Relaxed structures: Ge3SSeTe

One point defect at a time was put into Ge3SSeTe: Se vacancy; S-on-Se antisite; Ge interstitial. The perfect cell has 24 atoms. Its lattice was held, and the atoms relaxed.

Ge3SSeTe (Cm), relaxed in LDA (CP2K):
{"group": "Cm", "cell": {"a": 7.086, "b": 3.935, "c": 9.54, "beta": 91.4}, "sites": [["Ge", "2a", 0.006, 0, 0.0146], ["Ge", "2a", 0.1766, 0.5, 0.343], ["Ge", "2a", 0.3387, 0, 0.6426], ["S", "2a", 0.4574, 0.5, 0.5007], ["Se", "2a", 0.2984, 0, 0.1855], ["Te", "2a", 0.1388, 0.5, 0.8346]]}

A neutral Se vacancy in Ge3SSeTe (Cm), 24-atom cell, relaxed in PBEsol (GPAW):
23
Lattice="0 -7.9143 0 -7.0467 -3.9572 -0.1006 0.3006 -3.9572 -9.6106" pbc="T T T"
Te -4.303 -7.914 -8.191
Te -4.308 -11.871 -8.145
Te -0.772 -9.902 -8.132
Te -0.772 -5.927 -8.132
Ge -5.85 -9.844 -6.247
Ge -5.85 -5.985 -6.247
Ge -1.945 -7.914 -6.126
Ge -1.93 -3.957 -6.14
S -6.847 -7.914 -5.01
S -2.984 -9.833 -4.864
S -2.984 -5.996 -4.864
S 0.151 -7.914 -4.815
Ge -4.462 -3.957 -3.274
Ge -4.202 -7.914 -3.25
Ge -1.412 -9.545 -3.056
Ge -1.412 -6.284 -3.056
Se -5.583 -9.885 -1.986
Se -5.583 -5.944 -1.986
Se -2.196 -3.957 -1.889
Ge -3.585 -9.847 -0.305
Ge -3.585 -5.981 -0.305
Ge -6.881 -7.914 -0.176
Ge -6.841 -3.957 -0.186

A neutral Se vacancy in Ge3SSeTe (Cm), 24-atom cell, relaxed in LDA (CP2K):
23
Lattice="0 -7.8699 0 -7.0855 -3.935 -0.0756 0.3353 -3.935 -9.5339" pbc="T T T"
Te -4.296 -11.805 -8.079
Te -0.724 -9.85 -8.084
Te -4.278 -7.87 -8.127
Te -0.724 -5.89 -8.084
Ge -5.878 -9.791 -6.145
Ge -1.923 -7.87 -6.055
Ge -5.878 -5.948 -6.145
Ge -1.921 -3.935 -6.053
S -6.888 -11.805 -4.886
S -6.885 -7.87 -4.935
S -2.917 -9.786 -4.822
S -2.917 -5.954 -4.822
Ge -4.504 -3.935 -3.253
Ge -4.282 -7.87 -3.221
Ge -1.453 -9.505 -2.971
Ge -1.453 -6.235 -2.971
Se -5.585 -9.827 -1.988
Se -5.585 -5.913 -1.988
Se -2.208 -3.935 -1.877
Ge -3.625 -9.782 -0.298
Ge -3.625 -5.957 -0.298
Ge -6.937 -7.87 -0.144
Ge -6.876 -3.935 -0.14

A neutral S-on-Se antisite in Ge3SSeTe (Cm), 24-atom cell, relaxed in PBEsol (GPAW):
24
Lattice="0 -7.9143 0 -7.0467 -3.9572 -0.1006 0.3006 -3.9572 -9.6106" pbc="T T T"
Te -4.262 -11.871 -8.077
Te -4.274 -7.914 -8.118
Te -0.743 -9.907 -8.032
Te -0.743 -5.922 -8.032
Ge -5.701 -9.889 -6.262
Ge -5.701 -5.94 -6.262
Ge -2.181 -7.914 -6.244
Ge -2.185 -3.957 -6.209
S -6.638 -11.871 -4.894
S -6.588 -7.914 -4.895
S -3.104 -9.859 -4.847
S -3.104 -5.969 -4.847
Ge -4.644 -11.871 -3.361
Ge -4.626 -7.914 -3.376
Ge -1.135 -9.82 -3.277
Ge -1.135 -6.009 -3.277
Se -5.59 -9.9 -1.853
Se -5.59 -5.929 -1.853
S -1.995 -7.914 -1.84
Se -2.071 -3.957 -1.795
Ge -3.53 -9.896 -0.194
Ge -0.062 -7.914 -0.218
Ge -3.53 -5.933 -0.194
Ge -0.029 -3.957 -0.129

A neutral S-on-Se antisite in Ge3SSeTe (Cm), 24-atom cell, relaxed in LDA (CP2K):
24
Lattice="0 -7.8699 0 -7.0855 -3.935 -0.0756 0.3353 -3.935 -9.5339" pbc="T T T"
Te -4.24 -11.805 -8
Te -0.705 -9.851 -7.972
Te -4.251 -7.87 -8.041
Te -0.705 -5.889 -7.972
Ge -5.73 -9.834 -6.186
Ge -2.185 -7.87 -6.174
Ge -5.73 -5.906 -6.186
Ge -2.189 -3.935 -6.137
S -6.632 -11.805 -4.838
S -3.074 -9.804 -4.797
S -6.589 -7.87 -4.834
S -3.074 -5.936 -4.797
Ge -4.683 -11.805 -3.315
Ge -4.665 -7.87 -3.32
Ge -1.152 -9.772 -3.242
Ge -1.152 -5.968 -3.242
Se -5.596 -9.844 -1.827
S -1.982 -7.87 -1.821
Se -5.596 -5.896 -1.827
Se -2.059 -3.935 -1.78
Ge -3.572 -9.838 -0.185
Ge -0.082 -7.87 -0.214
Ge -3.572 -5.902 -0.185
Ge -0.05 -3.935 -0.13

A neutral Ge interstitial in Ge3SSeTe (Cm), 24-atom cell, relaxed in PBEsol (GPAW):
25
Lattice="0 -7.9143 0 -7.0467 -3.9572 -0.1006 0.3006 -3.9572 -9.6106" pbc="T T T"
Te -4.349 -7.999 -8.32
Te -0.792 -9.992 -8.228
Te -4.297 -11.928 -8.062
Te -0.747 -5.991 -8.076
Ge -5.741 -13.685 -6.442
Ge -5.454 -9.887 -6.437
Ge -1.74 -8.039 -6.419
Ge -1.93 -3.945 -6.223
Ge -4.035 -7.427 -5.42
S -6.835 -11.996 -5.001
S -3.072 -10.136 -4.857
S 0.071 -4.006 -4.746
S -2.916 -5.539 -4.625
Ge -4.261 -3.893 -3.399
Ge -0.921 -2.037 -3.416
Ge -0.846 -5.831 -3.324
Ge -4.483 -7.983 -2.989
Se -5.671 -6.014 -1.895
Se -5.631 -9.918 -1.775
Se -2.203 -7.989 -1.828
Se -2.145 -3.996 -1.741
Ge -3.307 -9.869 -0.284
Ge -6.815 -7.918 -0.251
Ge -3.382 -5.94 -0.323
Ge -6.879 -4.028 -0.321

A neutral Ge interstitial in Ge3SSeTe (Cm), 24-atom cell, relaxed in LDA (CP2K):
25
Lattice="0 -7.8699 0 -7.0855 -3.935 -0.0756 0.3353 -3.935 -9.5339" pbc="T T T"
Te -0.798 -9.947 -8.169
Te -4.396 -7.954 -8.225
Te -4.333 -11.896 -7.965
Te -0.74 -5.968 -7.992
Ge -5.742 -13.664 -6.358
Ge -5.327 -9.839 -6.35
Ge -1.738 -8 -6.36
Ge -1.919 -3.915 -6.187
Ge -3.966 -7.26 -5.313
S -3.147 -10.082 -4.841
S 0.162 -8.055 -4.849
S 0.066 -3.956 -4.709
S -2.859 -5.459 -4.557
Ge -4.262 -3.865 -3.374
Ge -0.838 -2.007 -3.389
Ge -0.793 -5.796 -3.29
Ge -4.516 -7.949 -2.981
Se -5.751 -6.008 -1.868
Se -2.278 -7.936 -1.809
Se -5.668 -9.88 -1.747
Se -2.2 -3.99 -1.711
Ge -3.364 -5.898 -0.314
Ge -6.905 -3.993 -0.322
Ge -3.268 -1.954 -0.273
Ge -6.848 -7.869 -0.225
